Computed properties of MoReS2Te2 (P3m1)

The starting structure is that of MoS2 (P6_3/mmc), with 1/2 of the S replaced by Te and 1/2 of the Mo replaced by Re in one ordered arrangement.

Structure relaxed by PBE+D3(BJ) in the program VASP.

Computing times, on virtual CPUs of a shared server
Method | k-points | One run
PBE+D3(BJ) (VASP) | 14×14×3 | 4.3 min on 1 CPU
LAK (VASP) | 14×14×3 | 21 min on 1 CPU
One run is the wall time to compute the 6-atom cell from scratch, at fixed geometry with those k-points, plus any analysis of its bands, orbitals and charges, which differs between methods.

The density of states is a broadened average over interpolated bands, and can be 20% or more from the value at the Fermi level itself. The formation energy's elemental references include the S8 molecule.

The crystal is trigonal (P3m1). Its primitive cell in JSON:
{"lattice_angstrom": [[3.2842, 0.0, 0.0], [-1.6421, 2.8442, 0.0], [0.0, 0.0, 13.0586]], "species": ["S", "S", "Mo", "Te", "Te", "Re"], "fractional": [[0.0, 0.0, 0.8901], [0.6667, 0.3333, 0.111], [0.6667, 0.3333, 0.7763], [0.0, 0.0, 0.6281], [0.6667, 0.3333, 0.3748], [0.0, 0.0, 0.2197]]}

Property | PBE+D3(BJ)
Formation energy (eV/atom) | −0.325
Volume per atom (Å³) | 20.33
Density of states at E_F (states/eV per atom) | 0.47

It has no band gap in PBE+D3(BJ), and the states at the Fermi level are mainly Re d.